Relaxed structures: In2O3

One point defect at a time was put into In2O3: In vacancy (site 1 of 2); H interstitial. The perfect cell has 40 atoms. Its lattice was held, and the atoms relaxed.

A neutral In vacancy (site 1 of 2) in In2O3 (Ia-3), 40-atom cell, spin-polarized, relaxed in PBEsol (VASP):
{"group": "R-3", "cell": {"a": 14.385, "c": 8.809}, "sites": [["In", "9d", 0, 0.5, 0.5], ["In", "18f", 0.0103, 0.2373, 0.5235], ["In", "18f", 0.0726, 0.8945, 0.1433], ["O", "18f", 0.0012, 0.274, 0.7672], ["O", "18f", 0.0087, 0.5265, 0.2588], ["O", "18f", 0.0642, 0.9009, 0.8915], ["O", "18f", 0.0808, 0.1711, 0.3785]]}

A neutral H interstitial in In2O3 (Ia-3), 40-atom cell, relaxed in PBEsol (VASP):
41
Lattice="-5.086 5.086 5.086 5.086 -5.086 5.086 5.086 5.086 -5.086" pbc="T T T"
In 7.572 2.559 -2.533
In 4.69 5.104 -2.539
O 6.133 1.572 -1.224
O 3.906 3.515 -1.225
O 1.5 1.184 -1.139
O 3.486 6.295 -1.128
In 7.572 0.337 -0.018
In 2.482 4.76 -0.025
In 5.005 2.528 0.314
In -0.028 7.664 0.479
O 3.448 1.185 1.101
O 1.523 6.297 1.126
O -1.161 1.57 1.188
O 1.028 3.546 1.164
O 6.234 1.112 1.546
O -1.28 6.184 1.472
O 1.169 -1.073 1.584
O 3.805 3.962 1.557
In 4.714 -0.07 2.446
In 2.416 2.543 2.457
In 7.591 2.534 2.523
In 0.274 5.09 2.528
H 4.864 2.385 3.323
O 6.232 -1.128 3.494
O 1.216 1.112 3.527
O -1.277 3.982 3.494
O 3.816 6.236 3.516
O 4.16 1.755 3.685
O 3.475 -1.108 3.943
O 6.085 3.468 3.862
O 1.514 3.878 3.94
In 5.023 -2.532 4.723
In -0.045 2.552 4.726
In 2.412 0.278 5.125
In -2.609 4.742 5.055
O 1.472 -1.237 6.22
O 3.456 3.888 6.206
O 1.039 1.563 6.283
O -1.197 3.487 6.252
In 0.247 0.011 7.621
In 2.475 2.535 7.617
